CaSn3O4 (Cm)

CaSn3O4 was modelled from PbSn3O4 (Cm; itself made from SnO by substitution) by replacing Pb by Ba, then replacing Ba by Ca.

How was it computed?
rev-vdW-DF2: plane-wave DFT (VASP), gave the structure
HSE06@PBE: hybrid DFT (GPAW), at the rev-vdW-DF2 geometry
SCAN: meta-GGA DFT (VASP), at the rev-vdW-DF2 geometry

Computing times, on virtual CPUs of a shared server
Method | k-points | One run
rev-vdW-DF2 (VASP) | 7×7×2 | not given
SCAN (VASP) | 7×7×2 | not given
HSE06@PBE (GPAW) | 4×4×1 | 1.9 min on 2 CPUs
One run is the wall time to compute the 8-atom cell from scratch, at fixed geometry with those k-points, plus any analysis of its bands, orbitals and charges, which differs between methods.

A machine-learned potential finds that this structure, once disturbed, distorts and gains at least 53 meV per atom. The HSE06@PBE k-mesh misses a band edge, which was reached by a step of 0.12 eV along the rev-vdW-DF2 bands. In rev-vdW-DF2, the conduction edge lies off the points of symmetry and was only roughly located, which at times puts the electron mass 10% or more off. In rev-vdW-DF2, the valence edge lies off the points of symmetry and was only roughly located, which at times puts the hole mass 10% or more off.

Where are the atoms?
The crystal is monoclinic (Cm). Its primitive cell in POSCAR format:
CaSn3O4
1.0
2.4673 -2.3462 -0.1631
2.4673 2.3462 -0.1631
-0.7315 0 11.9
O Sn Ca
4 3 1
Direct
0.5795 0.5795 0.0516
0.3597 0.3597 0.5347
0.1519 0.1519 0.1806
0.8759 0.8759 0.6954
0.125 0.125 0.9919
0.5932 0.5932 0.2279
0.4538 0.4538 0.7245
0.8611 0.8611 0.5103

Ca has 5 O at 2.20 to 2.53 Å; Sn has 5 O at 2.09 to 2.89 Å.

What does the calculation predict?
Band gap (eV): rev-vdW-DF2 gives 1.06, HSE06@PBE gives 1.64, SCAN gives 1.21
Formation energy (eV/atom): rev-vdW-DF2 gives −1.737
Volume per atom (Å³): rev-vdW-DF2 gives 17.15
Harmonic-mean electron mass (m_e): rev-vdW-DF2 gives 0.611
Harmonic-mean hole mass (m_e): rev-vdW-DF2 gives 1.16

In rev-vdW-DF2 the gap is indirect; the valence edge is mainly O p and Sn s; the conduction edge is mainly Sn p and O p.